Relaxed structures: NaCuClI

One point defect at a time was put into NaCuClI: Cu vacancy; Cl-on-I antisite; Na interstitial. The perfect cell has 36 atoms. Its lattice was held, and the atoms relaxed.

NaCuClI (P3m1), relaxed in PBEsol:
{"group": "P3m1", "cell": {"a": 4.307, "c": 6.988}, "sites": [["Cl", "1b", "1/3", "2/3", 0.0224], ["Cu", "1b", "1/3", "2/3", 0.3549], ["I", "1a", 0, 0, 0.4631], ["Na", "1a", 0, 0, 0.9096]]}

A neutral Cu vacancy in NaCuClI (P3m1), 36-atom cell, relaxed in PBEsol:
{"group": "R3m", "cell": {"a": 12.922, "c": 20.964}, "sites": [["Cl", "3a", 0, 0, 0.1153], ["Cl", "3a", 0, 0, 0.4576], ["Cl", "3a", 0, 0, 0.7464], ["Cl", "18c", 0.0039, 0.3425, 0.785], ["Cu", "3a", 0, 0, 0.226], ["Cu", "3a", 0, 0, 0.5704], ["Cu", "18c", 0.0059, 0.3365, 0.2299], ["I", "9b", 0.2199, 0.4398, 0.5937], ["I", "9b", 0.2214, 0.1107, 0.263], ["I", "9b", 0.2218, 0.4436, 0.271], ["Na", "9b", 0.2173, 0.1086, 0.412], ["Na", "9b", 0.2213, 0.1107, 0.7698], ["Na", "9b", 0.222, 0.444, 0.7403]]}

A neutral Cl-on-I antisite in NaCuClI (P3m1), 36-atom cell, relaxed in PBEsol:
{"group": "R3m", "cell": {"a": 12.922, "c": 20.964}, "sites": [["Cl", "3a", 0, 0, 0.1466], ["Cl", "9b", 0.1053, 0.2106, 0.3404], ["Cl", "9b", 0.108, 0.216, 0.0097], ["Cl", "9b", 0.1083, 0.5542, 0.3405], ["Cu", "9b", 0.1046, 0.2092, 0.1205], ["Cu", "9b", 0.1081, 0.554, 0.4517], ["Cu", "9b", 0.1099, 0.2197, 0.4515], ["I", "3a", 0, 0, 0.4913], ["I", "3a", 0, 0, 0.8173], ["I", "18c", 0.0013, 0.3312, 0.1549], ["Na", "3a", 0, 0, 0.2794], ["Na", "3a", 0, 0, 0.6402], ["Na", "3a", 0, 0, 0.9637], ["Na", "18c", 0.0038, 0.3356, 0.9732]]}

A neutral Na interstitial in NaCuClI (P3m1), 36-atom cell, relaxed in PBEsol:
37
Lattice="0 7.4607 6.9881 -6.4612 3.7303 -6.9881 -6.4612 -3.7303 6.9881" pbc="T T T"
I -6.852 3.541 -3.287
Cl -10.925 1.177 -0.281
Na -6.365 3.818 -0.162
Na -4.412 7.434 -0.123
Cl -6.493 1.242 0.074
Cl -3.992 4.885 0.134
Cl -1.894 1.241 0.269
Cl -8.668 4.955 0.317
Cl -6.569 8.801 0.339
Na -12.365 1.99 1.751
Cu -6.786 1.375 2.393
Cu -4.117 5.04 2.436
Cu -2.318 1.143 2.622
Cu -8.611 4.849 2.652
Cu -6.586 8.661 2.658
I -8.889 -0.169 3.035
I -4.573 -0.032 2.995
Cu -8.82 2.467 3.089
I -2.125 3.656 3.327
I -6.229 3.839 3.276
I -8.739 7.383 3.292
I -4.334 7.471 3.266
I -10.904 3.915 3.713
Na -3.948 -0.127 5.935
Na -8.408 -0.091 6.039
Na -6.385 3.4 6.426
Na -2.122 3.676 6.464
Na -8.661 7.389 6.471
Na -4.204 7.541 6.539
Cl -8.541 4.818 6.9
Cl -4.318 4.954 6.966
Cl -6.193 0.829 7.186
Cu -8.733 4.835 9.182
Cu -4.286 4.921 9.277
Cu -6.505 1.198 9.468
I -6.519 3.717 9.93
Na -6.519 3.525 12.914
